Orthorhombic SnGe2C3 from first principles

SnGe2C3 was built from SnSi2C3 (Imm2; itself made from SiC by substitution) by replacing Si by Ge.

The DFT code relaxed the cell in PBEsol, with the DFT code's soft PAW datasets, plane waves to 420 eV, Gaussian smearing of 0.02 eV. That geometry also served for the hybrid PBE0. A copy was also relaxed with the machine-learned potential PET-MAD-S 1.6.

Computing times, on virtual CPUs of a shared Intel Xeon (Granite Rapids) server
Method | k-points | One run
PBEsol | 8×8×8 | 52 s on 1 CPU
PBE0 | 4×4×4 | 2 min on 1 CPU
PET-MAD-S 1.6 | n/a | under 1 s on 1 CPU
One run is the wall time to compute the 6-atom cell from scratch, at fixed geometry with those k-points, plus any analysis of its bands, orbitals and charges, which differs between methods.

The formation energy's elemental references include diamond-cubic C. The hardness isn't simulated, but is estimated as 0.151 times the shear modulus, by Teter's empirical rule. In tests on known covalent crystals, that was typically within 20% of the measured hardness, and at times 50% off. It leaves out the hardening of real samples by alloying, dopants and other defects.

{"space_group": "Imm2 (No. 44)", "abc_angstrom": [3.329, 10.008, 4.731], "angles": [90, 90, 90], "sites": [["C", "2a", 0, 0, 0.0342], ["C", "4d", 0, 0.3226, 0.9841], ["Ge", "4d", 0, 0.169, 0.2485], ["Sn", "2b", 0, 0.5, 0.2505]]}

Sn has 4 C at 2.14 to 2.18 Å; Ge has 4 C at 1.97 to 2.01 Å.

Property | PBEsol | PBE0 | PET-MAD-S 1.6
Band gap (eV) | 1.27 | 2.79 | n/a
Formation energy (eV/atom) | 0.528 | n/a | 0.511
Volume per atom (Å³) | 13.14 | n/a | 13.24
Mean static permittivity | 12.1 | n/a | n/a
Bulk modulus (GPa) | 165 | n/a | 163
Vickers hardness estimate (GPa) | 18.7 | n/a | 19.0

In PBEsol the gap is indirect; the valence edge is mainly C p; the conduction edge is mainly C s, Ge p and Sn p.

At 0 K, PBEsol finds no imaginary vibration at the zone centre. In PBEsol it is unstable against its elements.